Relaxed structures: Nb4CoAs

One point defect at a time was put into Nb4CoAs: Co vacancy; Co-on-Nb antisite; As-on-Nb antisite. The perfect cell has 24 atoms. Its lattice was held, and the atoms relaxed.

A neutral Co vacancy in Nb4CoAs (P4/mcc), 24-atom cell, relaxed in r2SCAN:
{"group": "I422", "cell": {"a": 8.778, "c": 10.162}, "sites": [["As", "4c", 0, 0.5, 0], ["As", "4d", 0, 0.5, 0.25], ["Co", "2a", 0, 0, 0], ["Co", "4e", 0, 0, 0.2434], ["Nb", "16k", 0.0859, 0.2291, 0.6256], ["Nb", "16k", 0.0937, 0.2404, 0.1214]]}

A neutral Co vacancy in Nb4CoAs (P4/mcc), 24-atom cell, relaxed in PBEsol:
{"group": "I422", "cell": {"a": 8.708, "c": 10.09}, "sites": [["As", "4c", 0, 0.5, 0], ["As", "4d", 0, 0.5, 0.25], ["Co", "2a", 0, 0, 0], ["Co", "4e", 0, 0, 0.2433], ["Nb", "16k", 0.086, 0.2296, 0.6251], ["Nb", "16k", 0.0941, 0.2411, 0.1217]]}

A neutral Co vacancy in Nb4CoAs (P4/mcc), 24-atom cell, relaxed in r2SCAN+rVV10:
{"group": "I422", "cell": {"a": 8.757, "c": 10.133}, "sites": [["As", "4c", 0, 0.5, 0], ["As", "4d", 0, 0.5, 0.25], ["Co", "2a", 0, 0, 0], ["Co", "4e", 0, 0, 0.2435], ["Nb", "16k", 0.086, 0.2294, 0.6255], ["Nb", "16k", 0.0937, 0.2405, 0.1215]]}

A neutral Co-on-Nb antisite in Nb4CoAs (P4/mcc), 24-atom cell, relaxed in r2SCAN:
24
Lattice="6.2072 0 5.0808 0 6.2072 5.0808 0 -6.2072 5.0808" pbc="T T T"
Co 0.008 0.03 1.238
Nb 0.934 -2.048 2.528
Nb 1.987 0.947 2.49
Co 0.001 -0.01 3.826
Co 0.888 -4.164 5.081
Nb 2.082 -0.925 5.081
Nb 4.145 0.945 5.081
Nb 0.934 2.043 5.081
As 3.057 -3.123 6.343
Co 0.001 -0.01 6.335
As 3.128 3.115 6.352
Nb 0.934 -2.048 7.634
Nb 4.192 -0.916 7.629
Nb 5.28 2.068 7.635
Nb 1.987 0.947 7.671
As 3.128 -3.092 8.89
Co 0.008 0.03 8.924
As 3.057 3.085 8.9
Nb 5.396 -2.152 10.162
Nb 2.034 -0.924 10.162
Nb 4.165 0.901 10.162
Nb 5.253 4.148 10.162
Nb 4.192 -0.916 12.695
Nb 5.28 2.068 12.688

A neutral Co-on-Nb antisite in Nb4CoAs (P4/mcc), 24-atom cell, relaxed in PBEsol:
24
Lattice="6.1573 0 5.0449 0 6.1573 5.0449 0 -6.1573 5.0449" pbc="T T T"
Co 0.009 0.032 1.226
Nb 0.924 -2.031 2.507
Nb 1.98 0.942 2.483
Co 0.928 -4.133 5.045
Nb 2.062 -0.925 5.045
Nb 4.102 0.943 5.045
Nb 0.928 2.036 5.045
As 3.029 -3.101 6.298
As 3.102 3.092 6.309
Nb 0.924 -2.031 7.583
Nb 4.151 -0.912 7.574
Nb 1.98 0.942 7.606
Nb 5.236 2.053 7.577
As 3.102 -3.065 8.826
Co 6.154 -0.009 8.846
As 3.029 3.056 8.836
Co 0.009 0.033 8.863
Nb 5.35 -2.146 10.09
Nb 2.025 -0.919 10.09
Nb 4.122 0.895 10.09
Nb 5.202 4.116 10.09
Co 6.154 -0.009 11.333
Nb 4.151 -0.912 12.606
Nb 5.236 2.053 12.602

A neutral Co-on-Nb antisite in Nb4CoAs (P4/mcc), 24-atom cell, relaxed in r2SCAN+rVV10:
24
Lattice="6.192 0 5.0665 0 6.192 5.0665 0 -6.192 5.0665" pbc="T T T"
Co 0.008 0.031 1.234
Nb 0.932 -2.043 2.52
Nb 1.985 0.945 2.485
Co 0.001 -0.01 3.816
Co 0.896 -4.153 5.067
Nb 2.076 -0.924 5.067
Nb 4.133 0.944 5.067
Nb 0.932 2.04 5.067
As 3.048 -3.116 6.324
Co 0.001 -0.01 6.317
As 3.12 3.108 6.334
Nb 0.932 -2.043 7.613
Nb 4.18 -0.915 7.607
Nb 1.985 0.945 7.648
Nb 5.266 2.064 7.612
As 3.12 -3.084 8.865
Co 0.008 0.031 8.899
As 3.048 3.076 8.875
Nb 5.383 -2.15 10.133
Nb 2.031 -0.922 10.133
Nb 4.153 0.899 10.133
Nb 5.239 4.138 10.133
Nb 4.18 -0.915 12.66
Nb 5.266 2.064 12.654

A neutral As-on-Nb antisite in Nb4CoAs (P4/mcc), 24-atom cell, relaxed in r2SCAN:
24
Lattice="6.2072 0 5.0808 0 6.2072 5.0808 0 -6.2072 5.0808" pbc="T T T"
Nb 0.959 -2.037 2.52
Nb 2.027 0.962 2.475
Co 0.035 0.003 3.814
As 0.461 -4.403 5.081
Nb 2.117 -0.886 5.081
Nb 4.065 0.927 5.081
Nb 0.97 2.057 5.081
Co 0.035 0.003 6.348
As 3.129 -3.07 6.351
Co 6.191 -0.063 6.368
As 3.145 3.124 6.352
Nb 0.959 -2.037 7.642
Nb 4.169 -0.905 7.646
Nb 5.299 2.069 7.639
Nb 2.027 0.962 7.686
As 3.145 -3.083 8.891
As 3.129 3.137 8.892
Nb 5.372 -2.065 10.162
Nb 2.061 -0.9 10.162
Nb 4.233 0.942 10.162
Nb 5.298 4.162 10.162
Nb 4.169 -0.905 12.678
Nb 5.299 2.069 12.685
Co 6.191 -0.063 13.955

A neutral As-on-Nb antisite in Nb4CoAs (P4/mcc), 24-atom cell, relaxed in PBEsol:
24
Lattice="6.1573 0 5.0449 0 6.1573 5.0449 0 -6.1573 5.0449" pbc="T T T"
Nb 0.951 -2.025 2.505
Nb 2.018 0.957 2.463
Co 0.031 0.006 3.789
As 0.499 -4.356 5.045
Nb 2.098 -0.879 5.045
Nb 4.041 0.924 5.045
Nb 0.964 2.048 5.045
As 3.098 -3.048 6.305
Co 6.143 -0.059 6.323
Co 0.031 0.006 6.301
As 3.117 3.098 6.308
Nb 0.951 -2.025 7.585
Nb 4.129 -0.9 7.59
Nb 2.018 0.957 7.627
Nb 5.251 2.052 7.582
As 3.117 -3.059 8.827
As 3.098 3.109 8.83
Nb 5.327 -2.055 10.09
Nb 2.048 -0.903 10.09
Nb 4.181 0.936 10.09
Nb 5.252 4.126 10.09
Nb 4.129 -0.9 12.589
Nb 5.251 2.052 12.597
Co 6.143 -0.059 13.856

A neutral As-on-Nb antisite in Nb4CoAs (P4/mcc), 24-atom cell, relaxed in r2SCAN+rVV10:
24
Lattice="6.192 0 5.0665 0 6.192 5.0665 0 -6.192 5.0665" pbc="T T T"
Nb 0.957 -2.034 2.515
Nb 2.022 0.961 2.468
Co 0.034 0.003 3.803
As 0.471 -4.391 5.067
Nb 2.111 -0.884 5.067
Nb 4.058 0.926 5.067
Nb 0.968 2.053 5.067
As 3.12 -3.063 6.332
Co 0.034 0.003 6.33
As 3.136 3.116 6.334
Co 6.176 -0.062 6.35
Nb 0.957 -2.034 7.618
Nb 4.157 -0.903 7.624
Nb 5.285 2.065 7.615
Nb 2.022 0.961 7.665
As 3.136 -3.075 8.866
As 3.12 3.129 8.868
Nb 5.358 -2.062 10.133
Nb 2.056 -0.898 10.133
Nb 4.219 0.94 10.133
Nb 5.284 4.15 10.133
Nb 4.157 -0.903 12.643
Nb 5.285 2.065 12.651
Co 6.176 -0.062 13.916
